Eu5Al5Sn (P-6m2)

The starting structure is that of Ba5Ga5Sn (P-6m2), with Ba replaced by Eu, and Ga replaced by Al.

VASP relaxed the atoms and the lattice in PBE+U, with PBE PAW potentials (Al, Sn_d, Eu), a 520 eV cutoff, Gaussian smearing of 0.1 eV, U = 6 eV on Eu f and 5×5×1 k-points along the computed cell's own vectors. The spins are collinear and spin–orbit coupling is left out, so no moment has an orbital part. An atom's moment is the part within a sphere round it, so the atoms' moments needn't add up to the cell's. In a test, a search of spin orders like the one below ended with antiparallel spins for three in four known antiferromagnets, and with parallel ones for seven in eight ferromagnets.

Computing times, on virtual CPUs of a shared server
Method | k-points | Work | Runs | Total CPU time
PBE+U (VASP) | 5×5×1 | 1 cell of 22 atoms, relaxed | 9 | 22 h
A total includes any relaxation, mostly from another method's geometry, and further runs for band edges, spin states, other properties or references, whose cells and meshes can differ.

The PBE+U formation energy is against the pure elements, each relaxed by the same method, and has no fitted corrections. In a test on known compounds, such values lay typically 0.05 eV per atom from measured enthalpies, and over 0.18 in one case of ten. It doesn't show whether the crystal is stable against other compounds.

The crystal is hexagonal (P-6m2). Its 22-atom cell in extended XYZ format, in Å:
22
Lattice="5.7526 0 0 -2.8763 4.9819 0 0 0 21.2818" pbc="T T T"
Al 1.491 2.461 5.32
Al 4.262 2.461 5.32
Al 2.876 0.061 5.32
Al 0 3.321 7.414
Al 0 3.321 3.227
Al 1.491 2.461 15.961
Al 4.262 2.461 15.961
Al 2.876 0.061 15.961
Al 0 3.321 18.055
Al 0 3.321 13.868
Sn 0 0 0
Sn 0 0 10.641
Eu 0 0 7.171
Eu 2.876 1.661 8.544
Eu 2.876 1.661 2.097
Eu 0 3.321 0
Eu 0 0 3.47
Eu 0 0 17.812
Eu 2.876 1.661 19.185
Eu 2.876 1.661 12.738
Eu 0 3.321 10.641
Eu 0 0 14.111

Spin moments in μB, in the same order of atoms:
PBE+U: 0.00 0.00 0.00 −0.02 0.02 0.00 0.00 0.00 0.02 −0.02 0.08 −0.08 6.74 6.76 −6.76 −6.73 −6.74 −6.74 −6.76 6.76 6.73 6.74

Net spin moment of the 22-atom cell: PBE+U gives 0.00 μB
Formation energy: PBE+U gives −0.393 eV/atom
Volume: PBE+U gives 27.72 Å³ per atom

In PBE+U the state given has antiparallel spins that cancel, and no gap or one of under 0.1 eV. Its spins started with sizes of 7 μB on Eu. The cell was doubled to hold this order. The crystal was first relaxed from a start with parallel spins, and two other patterns of signs were then tried at that geometry. The lower lay 2 meV per atom of Eu below the first state, so it was relaxed in its turn and is the one given. The first had parallel spins, with a net moment of 71.00 μB for this cell. So small a difference leaves the true order open. The relaxation kept the symmetry of the atoms and their starting spins. Any distortions of under 0.02 Å were then averaged out.